Relaxed structures: Mg2CdZn3Se6

Biaxial strain was applied to Mg2CdZn3Se6 in the (11-20) plane. Positive strain is tensile. Indices refer to the conventional cell of the ordered crystal (P3m1). The atoms and the rest of the lattice relaxed, so that the only stress is the imposed one.

Mg2CdZn3Se6 (P3m1), -1% biaxial strain in the (11-20) plane, relaxed in PBEsol (GPAW):
{"group": "Cm", "cell": {"a": 7.02, "b": 4.136, "c": 20.055, "beta": 90.0}, "sites": [["Cd", "2a", 0.4996, 0.5, 0.1614], ["Mg", "2a", 0.1673, 0.5, 0.6705], ["Mg", "2a", 0.4992, 0.5, 0.4983], ["Se", "2a", 0.0032, 0, 0.0313], ["Se", "2a", 0.0036, 0, 0.3704], ["Se", "2a", 0.0038, 0, 0.7147], ["Se", "2a", 0.1627, 0.5, 0.5433], ["Se", "2a", 0.1628, 0.5, 0.2125], ["Se", "2a", 0.1633, 0.5, 0.8729], ["Zn", "2a", 0.1677, 0.5, 0.9945], ["Zn", "2a", 0.1681, 0.5, 0.3335], ["Zn", "2a", 0.4988, 0.5, 0.8359]]}

Mg2CdZn3Se6 (P3m1), -0.5% biaxial strain in the (11-20) plane, relaxed in PBEsol (GPAW):
{"group": "Cm", "cell": {"a": 7.055, "b": 4.114, "c": 20.156, "beta": 90.0}, "sites": [["Cd", "2a", 0.4998, 0.5, 0.1612], ["Mg", "2a", 0.1669, 0.5, 0.6704], ["Mg", "2a", 0.4996, 0.5, 0.4981], ["Se", "2a", 0.0015, 0, 0.0315], ["Se", "2a", 0.0017, 0, 0.3705], ["Se", "2a", 0.0018, 0, 0.715], ["Se", "2a", 0.1648, 0.5, 0.5435], ["Se", "2a", 0.1648, 0.5, 0.2125], ["Se", "2a", 0.165, 0.5, 0.8731], ["Zn", "2a", 0.1671, 0.5, 0.9944], ["Zn", "2a", 0.1673, 0.5, 0.3332], ["Zn", "2a", 0.4995, 0.5, 0.8359]]}

Mg2CdZn3Se6 (P3m1), +0.5% biaxial strain in the (11-20) plane, relaxed in PBEsol (GPAW):
{"group": "Cm", "cell": {"a": 7.126, "b": 4.074, "c": 20.359, "beta": 90.0}, "sites": [["Cd", "2a", 0.4999, 0.5, 0.8391], ["Mg", "2a", 0.3335, 0, 0.3297], ["Mg", "2a", 0.4997, 0.5, 0.5023], ["Se", "2a", 0.0014, 0, 0.9681], ["Se", "2a", 0.0015, 0, 0.6294], ["Se", "2a", 0.0016, 0, 0.2844], ["Se", "2a", 0.3316, 0, 0.4562], ["Se", "2a", 0.3317, 0, 0.7874], ["Se", "2a", 0.3318, 0, 0.1265], ["Zn", "2a", 0.3337, 0, 0.0059], ["Zn", "2a", 0.3338, 0, 0.6674], ["Zn", "2a", 0.4995, 0.5, 0.1643]]}

Mg2CdZn3Se6 (P3m1), +1% biaxial strain in the (11-20) plane, relaxed in PBEsol (GPAW):
{"group": "Cm", "cell": {"a": 7.162, "b": 4.055, "c": 20.46, "beta": 90.0}, "sites": [["Cd", "2a", 0.5, 0.5, 0.8392], ["Mg", "2a", 0.3336, 0, 0.3298], ["Mg", "2a", 0.4996, 0.5, 0.5025], ["Se", "2a", 0.0027, 0, 0.968], ["Se", "2a", 0.0028, 0, 0.6294], ["Se", "2a", 0.0031, 0, 0.2841], ["Se", "2a", 0.3301, 0, 0.456], ["Se", "2a", 0.3302, 0, 0.7873], ["Se", "2a", 0.3305, 0, 0.1263], ["Zn", "2a", 0.3341, 0, 0.006], ["Zn", "2a", 0.3342, 0, 0.6676], ["Zn", "2a", 0.4992, 0.5, 0.1643]]}

Mg2CdZn3Se6 (P3m1), +1% biaxial strain in the (11-20) plane, other dimensions held, relaxed in PBEsol (GPAW):
{"group": "Cm", "cell": {"a": 7.162, "b": 4.094, "c": 20.46, "beta": 90.0}, "sites": [["Cd", "2a", 0.5, 0.5, 0.8389], ["Mg", "2a", 0.3334, 0, 0.3296], ["Mg", "2a", 0.4998, 0.5, 0.5023], ["Se", "2a", 0.0014, 0, 0.968], ["Se", "2a", 0.0014, 0, 0.6296], ["Se", "2a", 0.0016, 0, 0.2843], ["Se", "2a", 0.3317, 0, 0.4562], ["Se", "2a", 0.3317, 0, 0.7875], ["Se", "2a", 0.3319, 0, 0.1264], ["Zn", "2a", 0.3338, 0, 0.0059], ["Zn", "2a", 0.3338, 0, 0.6676], ["Zn", "2a", 0.4996, 0.5, 0.1643]]}
